Orthorhombic BaSr3O3 from first principles

BaSr3O3 was derived from Ba4O3 (P-43m) by replacing 75% of the Ba by Sr in an ordered pattern, then rearranging the Sr and Ba atoms into a pattern of space group Ima2.

How was it computed?
HSE06: hybrid DFT (VASP), gave the structure
r2SCAN: meta-GGA DFT (VASP), relaxed for itself
SevenNet-l3i5: machine-learned potential, relaxed for itself

Computing times, on virtual CPUs of a shared AMD EPYC server
Method | k-points | One run
HSE06 (VASP) | 2×2×2 | 6.6 min on 16 CPUs
r2SCAN (VASP) | 4×4×4 | 3.9 min on 8 CPUs
G0W0@PBEsol (VASP) | 2×2×2 | 26 min on 16 CPUs
evGW@r2SCAN (VASP) | 2×2×2 | 33 min on 16 CPUs
SevenNet-l3i5 | n/a | under 1 s on 1 CPU
One run is the wall time to compute the 14-atom cell from scratch, at fixed geometry with those k-points, plus any analysis of its bands, orbitals and charges, which differs between methods. Semilocal runs correct the energies, forces and stresses of HSE06 (VASP) for a coarse k-mesh, and a single run's time leaves them out.

The HSE06 k-mesh is coarse, which can put its gap about 0.05 eV off.

Where are the atoms?
data_BaSr3O3
_symmetry_space_group_name_H-M 'Ima2'
_symmetry_Int_Tables_number 46
_cell_length_a 8.213
_cell_length_b 8.158
_cell_length_c 11.571
_cell_angle_alpha 90
_cell_angle_beta 90
_cell_angle_gamma 90
loop_
_atom_site_label
_atom_site_fract_x
_atom_site_fract_y
_atom_site_fract_z
O1 0.25 0.7417 0.2405
O2 0 0 0.5026
O3 0 0 0.9947
Sr1 0.5146 0.2498 0.1135
Sr2 0.25 0.513 0.3772
Ba1 0.75 0.0145 0.3777

What does the calculation predict?
Property | HSE06 | r2SCAN | SevenNet-l3i5
Band gap (eV) | 0.73 | 0.53 | n/a
Formation energy (eV/atom) | −2.188 | −2.342 | −2.127
Volume per atom (Å³) | 27.69 | 27.79 | 28.24
Bulk modulus (GPa) | n/a | n/a | 43

In HSE06 the gap is direct in this ordered cell. evGW@r2SCAN tends to overestimate gaps. The self-consistent evGW@r2SCAN in the program VASP gives a band gap of 1.00 eV. TASK in the program GPAW has no result, as it didn't converge within the allowed steps. TASK in the program GPAW has no result, as it didn't converge within the allowed steps.

What is known of its stability?
At 0 K, SevenNet-l3i5 finds no imaginary vibration at the zone centre. In HSE06 another ordering, of space group Imm2, lies 4 meV/atom lower.